Computed properties of Zr3MoN4 (P-6m2)

This crystal was modelled from Nb3MoN4 (P-6m2; itself made from NbN by substitution) by replacing Nb by Zr.

Method
Structure relaxed by PBEsol in a DFT program. Relaxed separately: the machine-learned potential SevenNet-0 and r2SCAN.

Computing times, on virtual CPUs of a shared Intel Xeon (Granite Rapids) server
Method | k-points | One run
PBEsol | 14×14×3 | 34 s on 1 CPU
r2SCAN | 14×14×3 | 74 s on 1 CPU
SevenNet-0 | n/a | under 1 s on 1 CPU
One run is the wall time to compute the 8-atom cell from scratch, at fixed geometry with those k-points, plus any analysis of its bands, orbitals and charges, which differs between methods.

PBEsol: This metal's phonons change too much with the k-mesh or smearing to give. The resistivity is only the part that phonons cause in a perfect, ordered crystal, by the Boltzmann equation with harmonic phonons and no thermal expansion. In tests, half of 39 compounds measured 1.2 to 2 times PBEsol's, in part from their defects. A third measured more, carbides often several times as much, and a few somewhat less. With a mean free path under about 3 nm a real metal's resistivity begins to saturate. That is left out, and may be why PBEsol puts titanium's and vanadium's about 25% high. The mean over directions is the inverse of the mean conductivity, and is near a polycrystal's value.

Structure
The crystal is hexagonal, P-6m2 (No. 187), with a = 3.078 Å, c = 10.949 Å. Its sites are N 2g (0, 0, 0.1261), 2g (0, 0, 0.3846); Zr 1e (2/3, 1/3, 0), 2h (1/3, 2/3, 1/4); Mo 1f (2/3, 1/3, 1/2).

Properties
Property | Method and value
Formation energy (eV/atom) | PBEsol gives −1.433, SevenNet-0 gives −1.272, r2SCAN gives −1.410
Volume per atom (Å³) | PBEsol gives 11.23, SevenNet-0 gives 11.65, r2SCAN gives 11.49
Resistivity from phonons at 300 K (mean over directions), in μΩ cm | PBEsol gives 113.2
Bulk modulus (GPa) | PBEsol gives 282, SevenNet-0 gives 240, r2SCAN gives 273

It has no band gap in PBEsol, and the states at the Fermi level are mainly Zr d and Mo d.

Stability
At 0 K, PBEsol finds no imaginary vibration in a supercell of 144 atoms.